Relaxed structures: In3Ga3AlSb7

In In3Ga3AlSb7, every Sb atom was replaced by P or As. Each began in the structure of In3Ga3AlSb7, and the atoms and the lattice relaxed within its symmetry.

In3Ga3AlSb7 (R3m), relaxed in r2SCAN:
{"group": "R3m", "cell": {"a": 4.47, "c": 76.79}, "sites": [["Al", "3a", 0, 0, 0.0016], ["Ga", "3a", 0, 0, 0.4262], ["Ga", "3a", 0, 0, 0.5724], ["Ga", "3a", 0, 0, 0.7141], ["In", "3a", 0, 0, 0.141], ["In", "3a", 0, 0, 0.2872], ["In", "3a", 0, 0, 0.858], ["Sb", "3a", 0, 0, 0.0365], ["Sb", "3a", 0, 0, 0.1777], ["Sb", "3a", 0, 0, 0.3241], ["Sb", "3a", 0, 0, 0.4608], ["Sb", "3a", 0, 0, 0.607], ["Sb", "3a", 0, 0, 0.7487], ["Sb", "3a", 0, 0, 0.8949]]}

In3Ga3AlSb7 (R3m), relaxed in PBEsol:
{"group": "R3m", "cell": {"a": 4.453, "c": 76.359}, "sites": [["Al", "3a", 0, 0, 0.9983], ["Ga", "3a", 0, 0, 0.286], ["Ga", "3a", 0, 0, 0.4276], ["Ga", "3a", 0, 0, 0.5741], ["In", "3a", 0, 0, 0.1419], ["In", "3a", 0, 0, 0.7127], ["In", "3a", 0, 0, 0.8591], ["Sb", "3a", 0, 0, 0.1051], ["Sb", "3a", 0, 0, 0.2512], ["Sb", "3a", 0, 0, 0.393], ["Sb", "3a", 0, 0, 0.5394], ["Sb", "3a", 0, 0, 0.6758], ["Sb", "3a", 0, 0, 0.8223], ["Sb", "3a", 0, 0, 0.9634]]}

In3Ga3AlSb7 (R3m), relaxed in r2SCAN+D3(BJ)-ATM:
{"group": "R3m", "cell": {"a": 4.45, "c": 76.476}, "sites": [["Al", "3a", 0, 0, 0.0016], ["Ga", "3a", 0, 0, 0.4262], ["Ga", "3a", 0, 0, 0.5724], ["Ga", "3a", 0, 0, 0.7141], ["In", "3a", 0, 0, 0.141], ["In", "3a", 0, 0, 0.2872], ["In", "3a", 0, 0, 0.858], ["Sb", "3a", 0, 0, 0.0365], ["Sb", "3a", 0, 0, 0.1777], ["Sb", "3a", 0, 0, 0.3241], ["Sb", "3a", 0, 0, 0.4607], ["Sb", "3a", 0, 0, 0.6069], ["Sb", "3a", 0, 0, 0.7487], ["Sb", "3a", 0, 0, 0.8949]]}

In3Ga3AlP7 (R3m), relaxed in r2SCAN:
{"group": "R3m", "cell": {"a": 3.993, "c": 68.76}, "sites": [["Al", "3a", 0, 0, 0.002], ["Ga", "3a", 0, 0, 0.4257], ["Ga", "3a", 0, 0, 0.5727], ["Ga", "3a", 0, 0, 0.714], ["In", "3a", 0, 0, 0.1405], ["In", "3a", 0, 0, 0.2876], ["In", "3a", 0, 0, 0.8582], ["P", "3a", 0, 0, 0.0365], ["P", "3a", 0, 0, 0.1774], ["P", "3a", 0, 0, 0.3248], ["P", "3a", 0, 0, 0.4599], ["P", "3a", 0, 0, 0.6069], ["P", "3a", 0, 0, 0.7483], ["P", "3a", 0, 0, 0.8953]]}

In3Ga3AlP7 (R3m), relaxed in PBEsol:
{"group": "R3m", "cell": {"a": 3.98, "c": 68.498}, "sites": [["Al", "3a", 0, 0, 0.998], ["Ga", "3a", 0, 0, 0.286], ["Ga", "3a", 0, 0, 0.4273], ["Ga", "3a", 0, 0, 0.5743], ["In", "3a", 0, 0, 0.1418], ["In", "3a", 0, 0, 0.7124], ["In", "3a", 0, 0, 0.8594], ["P", "3a", 0, 0, 0.1047], ["P", "3a", 0, 0, 0.2516], ["P", "3a", 0, 0, 0.3931], ["P", "3a", 0, 0, 0.54], ["P", "3a", 0, 0, 0.6753], ["P", "3a", 0, 0, 0.8225], ["P", "3a", 0, 0, 0.9635]]}

In3Ga3AlP7 (R3m), relaxed in r2SCAN+D3(BJ)-ATM:
{"group": "R3m", "cell": {"a": 3.978, "c": 68.531}, "sites": [["Al", "3a", 0, 0, 0.002], ["Ga", "3a", 0, 0, 0.4257], ["Ga", "3a", 0, 0, 0.5727], ["Ga", "3a", 0, 0, 0.714], ["In", "3a", 0, 0, 0.1405], ["In", "3a", 0, 0, 0.2876], ["In", "3a", 0, 0, 0.8582], ["P", "3a", 0, 0, 0.0365], ["P", "3a", 0, 0, 0.1774], ["P", "3a", 0, 0, 0.3248], ["P", "3a", 0, 0, 0.4599], ["P", "3a", 0, 0, 0.6069], ["P", "3a", 0, 0, 0.7483], ["P", "3a", 0, 0, 0.8953]]}

In3Ga3AlAs7 (R3m), relaxed in r2SCAN:
{"group": "R3m", "cell": {"a": 4.141, "c": 71.249}, "sites": [["Al", "3a", 0, 0, 0.9982], ["As", "3a", 0, 0, 0.1048], ["As", "3a", 0, 0, 0.2516], ["As", "3a", 0, 0, 0.393], ["As", "3a", 0, 0, 0.5398], ["As", "3a", 0, 0, 0.6754], ["As", "3a", 0, 0, 0.8225], ["As", "3a", 0, 0, 0.9636], ["Ga", "3a", 0, 0, 0.286], ["Ga", "3a", 0, 0, 0.4273], ["Ga", "3a", 0, 0, 0.5741], ["In", "3a", 0, 0, 0.1419], ["In", "3a", 0, 0, 0.7125], ["In", "3a", 0, 0, 0.8593]]}

In3Ga3AlAs7 (R3m), relaxed in r2SCAN+D3(BJ)-ATM:
{"group": "R3m", "cell": {"a": 4.125, "c": 70.992}, "sites": [["Al", "3a", 0, 0, 0.9982], ["As", "3a", 0, 0, 0.1048], ["As", "3a", 0, 0, 0.2516], ["As", "3a", 0, 0, 0.393], ["As", "3a", 0, 0, 0.5398], ["As", "3a", 0, 0, 0.6753], ["As", "3a", 0, 0, 0.8225], ["As", "3a", 0, 0, 0.9636], ["Ga", "3a", 0, 0, 0.2861], ["Ga", "3a", 0, 0, 0.4273], ["Ga", "3a", 0, 0, 0.5742], ["In", "3a", 0, 0, 0.1419], ["In", "3a", 0, 0, 0.7125], ["In", "3a", 0, 0, 0.8593]]}

In3Ga3AlAs7 (R3m), held on the lattice of In3Ga3AlSb7, relaxed in r2SCAN:
{"group": "R3m", "cell": {"a": 4.47, "c": 76.796}, "sites": [["Al", "3a", 0, 0, 0.002], ["As", "3a", 0, 0, 0.0362], ["As", "3a", 0, 0, 0.1777], ["As", "3a", 0, 0, 0.3244], ["As", "3a", 0, 0, 0.4607], ["As", "3a", 0, 0, 0.6073], ["As", "3a", 0, 0, 0.7484], ["As", "3a", 0, 0, 0.895], ["Ga", "3a", 0, 0, 0.4263], ["Ga", "3a", 0, 0, 0.5729], ["Ga", "3a", 0, 0, 0.7141], ["In", "3a", 0, 0, 0.1404], ["In", "3a", 0, 0, 0.287], ["In", "3a", 0, 0, 0.8576]]}

In3Ga3AlAs7 (R3m), held on the lattice of In3Ga3AlSb7, relaxed in PBEsol:
{"group": "R3m", "cell": {"a": 4.453, "c": 76.358}, "sites": [["Al", "3a", 0, 0, 0.0019], ["As", "3a", 0, 0, 0.0362], ["As", "3a", 0, 0, 0.1777], ["As", "3a", 0, 0, 0.3243], ["As", "3a", 0, 0, 0.4608], ["As", "3a", 0, 0, 0.6072], ["As", "3a", 0, 0, 0.7485], ["As", "3a", 0, 0, 0.8949], ["Ga", "3a", 0, 0, 0.4263], ["Ga", "3a", 0, 0, 0.5728], ["Ga", "3a", 0, 0, 0.7141], ["In", "3a", 0, 0, 0.1405], ["In", "3a", 0, 0, 0.287], ["In", "3a", 0, 0, 0.8576]]}

In3Ga3AlAs7 (R3m), held on the lattice of In3Ga3AlSb7, relaxed in r2SCAN+D3(BJ)-ATM:
{"group": "R3m", "cell": {"a": 4.45, "c": 76.472}, "sites": [["Al", "3a", 0, 0, 0.998], ["As", "3a", 0, 0, 0.105], ["As", "3a", 0, 0, 0.2515], ["As", "3a", 0, 0, 0.3928], ["As", "3a", 0, 0, 0.5393], ["As", "3a", 0, 0, 0.6756], ["As", "3a", 0, 0, 0.8223], ["As", "3a", 0, 0, 0.9638], ["Ga", "3a", 0, 0, 0.2859], ["Ga", "3a", 0, 0, 0.4271], ["Ga", "3a", 0, 0, 0.5737], ["In", "3a", 0, 0, 0.1424], ["In", "3a", 0, 0, 0.7129], ["In", "3a", 0, 0, 0.8595]]}
